Monoclinic Cr2Ga2Se5S from first principles

Cr2Ga2Se5S was built from CrGaSe3 (Cmc21) by replacing 16.7% of the Se by S in an ordered pattern.

Method
r2SCAN+rVV10: meta-GGA DFT (VASP), gave the structure
HSE06: hybrid DFT (VASP), at the r2SCAN+rVV10 geometry
rev-vdW-DF2: plane-wave DFT (VASP), relaxed for itself

Computing times, on virtual CPUs of a shared Intel Xeon server
Method | k-points | One run
r2SCAN+rVV10 (VASP) | 7×4×7 | not given
rev-vdW-DF2 (VASP) | 7×4×7 | not given
HSE06 (VASP) | 4×2×4 | not given
PBEsol+DMFT (w2dynamics) | 10×6×10 | 16 min on 16 CPUs
One run is the wall time to compute the 10-atom cell from scratch, at fixed geometry with those k-points, plus any analysis of its bands, orbitals and charges, which differs between methods. DMFT's k-points and times are for primitive cells, which can have fewer atoms, and one run covers its bands and all the iterations of its loop.

The formation energy's elemental references include the S8 molecule. Bulk Cr2Ga2Se5S was computed with parallel spins. At its relaxed geometry under rev-vdW-DF2, one antiparallel start ends within 15 meV per magnetic atom, so the true order is left open.

Structure
data_Cr2Ga2Se5S
_symmetry_space_group_name_H-M 'Cm'
_symmetry_Int_Tables_number 8
_cell_length_a 19.177
_cell_length_b 3.745
_cell_length_c 6.078
_cell_angle_alpha 90
_cell_angle_beta 90.82
_cell_angle_gamma 90
loop_
_atom_site_label
_atom_site_fract_x
_atom_site_fract_y
_atom_site_fract_z
Cr1 0.6713 0 0.4358
Cr2 0.3313 0 0.9437
Ga1 0.8822 0 0.4939
Ga2 0.1187 0 0.0006
S1 0.8882 0 0.1264
Se1 0.106 0 0.617
Se2 0.7749 0 0.708
Se3 0.2279 0 0.2082
Se4 0.5635 0 0.1747
Se5 0.436 0 0.6788

Stability
Its r2SCAN+rVV10 energy of mixing from CrGaSe3 and CrGaS3 in the Cmc21 structure is +5 meV/atom.

Properties
Method | Band gap (eV) | Formation energy (eV/atom) | Spin moment per atom (μB) | Volume per atom (Å³)
r2SCAN+rVV10 | 0.70 | −0.796 | 0.60 | 21.82
HSE06 | 1.20 | n/a | 0.60 | n/a
rev-vdW-DF2 | 0.54 | −0.558 | 0.60 | 21.77

In r2SCAN+rVV10 the valence edge is mainly Se p; the conduction edge is mainly Cr d. VdW-DF2 in the program VASP disagrees on the volume per atom, giving 24.51 Å³. Dynamical mean-field theory (PBEsol+DMFT in w2dynamics; U = 4.5 eV and J = 0.7 eV on Cr d; a static U of 3 eV on S p and 3 eV on Se p) describes the paramagnet at 600 K. Such results depend on U and J, and a gap is typically 0.6 eV off. The paramagnet is an insulator, whose states are 32% Cr d just below the gap and 56% just above. It has a gap of about 1.0 eV and unscreened d moments of up to 3.2 μB.